Cu4PtNi2Al (R-3m)

Cu4PtNi2Al was built from Co4PtNi2Al (R-3m; itself made from Co2NiAl by substitution) by replacing Co by Cu.

VASP relaxed the cell in PBEsol, with PBE PAW potentials (Al, Ni, Cu, Pt), a 500 eV cutoff, Gaussian smearing of 0.1 eV. A copy was also relaxed with the machine-learned potential PET-OMat-S.

Computing times, on virtual CPUs of a shared server
Method | k-points | One run
PBEsol (VASP) | 11×11×11 | 1.8 min on 6 CPUs
PET-OMat-S | n/a | under 1 s on 1 CPU
One run is the wall time to compute the 8-atom cell from scratch, at fixed geometry with those k-points, plus any analysis of its bands, orbitals and charges, which differs between methods.

A machine-learned potential finds that this structure, once disturbed, distorts and gains at least 64 meV per atom. The density of states is a broadened average over interpolated bands, and can be 20% or more from the value at the Fermi level itself. The properties listed below are for a state with no moment on Ni.

data_Cu4PtNi2Al
_symmetry_space_group_name_H-M 'R-3m'
_symmetry_Int_Tables_number 166
_cell_length_a 4.061
_cell_length_b 4.061
_cell_length_c 19.961
_cell_angle_alpha 90
_cell_angle_beta 90
_cell_angle_gamma 120
loop_
_atom_site_label
_atom_site_fract_x
_atom_site_fract_y
_atom_site_fract_z
Al1 0 0 0.5
Cu1 0 0 0.3781
Cu2 0 0 0.1268
Ni1 0 0 0.2502
Pt1 0 0 0

At 0 K, PET-OMat-S finds almost no stiffness against one strain.

Method | Formation energy (eV/atom) | Volume per atom (Å³) | Density of states at E_F (states/eV per atom)
PBEsol | −0.134 | 11.88 | 0.51
PET-OMat-S | −0.136 | 12.30 | n/a

It has no band gap in PBEsol.